Tetragonal Cs4CaPbSn2Br12 from first principles

This crystal was modelled from Cs2PbSnI6 (P4/mmm; itself made from CsPbI3 by substitution) by replacing I by Br, then replacing 50% of the Pb by Ca in an ordered pattern.

How was it computed?
PBE: plane-wave DFT (GPAW), gave the structure
HSE06@PBE: hybrid DFT (GPAW), at the PBE geometry

Computing times, on virtual CPUs of a shared server
Method | k-points | One run
PBE (GPAW) | 3×3×3 | 4.7 min on 8 CPUs
SCAN (VASP) | 3×3×3 | not given
HSE06@PBE (GPAW) | 2×2×2 | 7.2 min on 8 CPUs
One run is the wall time to compute the 20-atom cell from scratch, at fixed geometry with those k-points, plus any analysis of its bands, orbitals and charges, which differs between methods.

A machine-learned potential finds that this structure, once disturbed, distorts and gains at least 8 meV per atom. Spin-orbit coupling is left out of the properties listed below, though the crystal holds Pb. The formation energy's elemental references include the Br2 molecule.

Where are the atoms?
The crystal is tetragonal (I4/mmm). Its primitive cell in POSCAR format:
Cs4CaPbSn2Br12
1.0
-5.8944 0 -5.8944
-5.8944 0 5.8944
5.8944 11.7969 0
Sn Br Cs Ca Pb
2 12 4 1 1
Direct
0.0013 0.0013 0.0025
0.4987 0.4987 0.9975
0.25 0.75 0
0.75 0.25 0
0.3727 0.3727 0.7453
0.8771 0.8771 0.7542
0.75 0.75 0
0.25 0.25 0
0.4948 0.0052 0.5
0.0052 0.4948 0.5
0.1273 0.1273 0.2547
0.6229 0.6229 0.2458
0.0052 0.0052 0.5
0.4948 0.4948 0.5
0.375 0.875 0.75
0.875 0.375 0.75
0.125 0.625 0.25
0.625 0.125 0.25
0.25 0.25 0.5
0.75 0.75 0.5

What is known of its stability?
At 0 K, the machine-learned potential PET-OMAD-S finds it unstable, with imaginary vibration at the zone centre (down to 29i cm⁻¹).

What does the calculation predict?
Band gap (eV): PBE gives 1.34, HSE06@PBE gives 1.86
Formation energy (eV/atom): PBE gives −1.533
Volume per atom (Å³): PBE gives 40.99
Harmonic-mean electron mass (m_e): PBE gives 0.216

In PBE the gap is direct in this ordered cell; the valence edge is mainly Br p and Sn s; the conduction edge is mainly Sn p.